Relaxed structures: Bi2O2Se

A uniaxial stress strained Bi2O2Se along [001]. Positive strain is tensile. The atoms and the rest of the lattice relaxed, so that the only stress is the imposed one.

Bi2O2Se (I4/mmm), relaxed in TM (VASP):
{"group": "I4/mmm", "cell": {"a": 3.892, "c": 12.13}, "sites": [["Bi", "4e", 0, 0, 0.3547], ["O", "4d", 0, 0.5, 0.25], ["Se", "2a", 0, 0, 0]]}

Bi2O2Se (I4/mmm), +0.5% uniaxial strain along [001], relaxed in PBEsol (VASP):
{"group": "I4/mmm", "cell": {"a": 3.871, "c": 12.208}, "sites": [["Bi", "4e", 0, 0, 0.3542], ["O", "4d", 0, 0.5, 0.25], ["Se", "2a", 0, 0, 0]]}

Bi2O2Se (I4/mmm), +0.5% uniaxial strain along [001], relaxed in r2SCAN (our DFT code):
{"group": "I4/mmm", "cell": {"a": 3.889, "c": 12.343}, "sites": [["Bi", "4e", 0, 0, 0.3523], ["O", "4d", 0, 0.5, 0.25], ["Se", "2a", 0, 0, 0]]}

Bi2O2Se (I4/mmm), +0.5% uniaxial strain along [001], relaxed in TM (VASP):
{"group": "I4/mmm", "cell": {"a": 3.888, "c": 12.194}, "sites": [["Bi", "4e", 0, 0, 0.3546], ["O", "4d", 0, 0.5, 0.25], ["Se", "2a", 0, 0, 0]]}

Bi2O2Se (I4/mmm), +1% uniaxial strain along [001], relaxed in PBEsol (VASP):
{"group": "I4/mmm", "cell": {"a": 3.867, "c": 12.269}, "sites": [["Bi", "4e", 0, 0, 0.354], ["O", "4d", 0, 0.5, 0.25], ["Se", "2a", 0, 0, 0]]}

Bi2O2Se (I4/mmm), +1% uniaxial strain along [001], relaxed in r2SCAN (our DFT code):
{"group": "I4/mmm", "cell": {"a": 3.886, "c": 12.404}, "sites": [["Bi", "4e", 0, 0, 0.3521], ["O", "4d", 0, 0.5, 0.25], ["Se", "2a", 0, 0, 0]]}

Bi2O2Se (I4/mmm), +1% uniaxial strain along [001], relaxed in TM (VASP):
{"group": "I4/mmm", "cell": {"a": 3.884, "c": 12.255}, "sites": [["Bi", "4e", 0, 0, 0.3544], ["O", "4d", 0, 0.5, 0.25], ["Se", "2a", 0, 0, 0]]}

Bi2O2Se (I4/mmm), +1.5% uniaxial strain along [001], relaxed in PBEsol (VASP):
{"group": "I4/mmm", "cell": {"a": 3.863, "c": 12.33}, "sites": [["Bi", "4e", 0, 0, 0.3538], ["O", "4d", 0, 0.5, 0.25], ["Se", "2a", 0, 0, 0]]}

Bi2O2Se (I4/mmm), +1.5% uniaxial strain along [001], relaxed in r2SCAN (our DFT code):
{"group": "I4/mmm", "cell": {"a": 3.882, "c": 12.465}, "sites": [["Bi", "4e", 0, 0, 0.3519], ["O", "4d", 0, 0.5, 0.25], ["Se", "2a", 0, 0, 0]]}

Bi2O2Se (I4/mmm), +1.5% uniaxial strain along [001], relaxed in TM (VASP):
{"group": "I4/mmm", "cell": {"a": 3.881, "c": 12.315}, "sites": [["Bi", "4e", 0, 0, 0.3542], ["O", "4d", 0, 0.5, 0.25], ["Se", "2a", 0, 0, 0]]}

Bi2O2Se (I4/mmm), +1.5% uniaxial strain along [001], other dimensions held, relaxed in PBEsol (VASP):
{"group": "I4/mmm", "cell": {"a": 3.874, "c": 12.33}, "sites": [["Bi", "4e", 0, 0, 0.3536], ["O", "4d", 0, 0.5, 0.25], ["Se", "2a", 0, 0, 0]]}

Bi2O2Se (I4/mmm), +1.5% uniaxial strain along [001], other dimensions held, relaxed in r2SCAN (our DFT code):
{"group": "I4/mmm", "cell": {"a": 3.893, "c": 12.465}, "sites": [["Bi", "4e", 0, 0, 0.3516], ["O", "4d", 0, 0.5, 0.25], ["Se", "2a", 0, 0, 0]]}

Bi2O2Se (I4/mmm), +1.5% uniaxial strain along [001], other dimensions held, relaxed in TM (VASP):
{"group": "I4/mmm", "cell": {"a": 3.892, "c": 12.315}, "sites": [["Bi", "4e", 0, 0, 0.3539], ["O", "4d", 0, 0.5, 0.25], ["Se", "2a", 0, 0, 0]]}
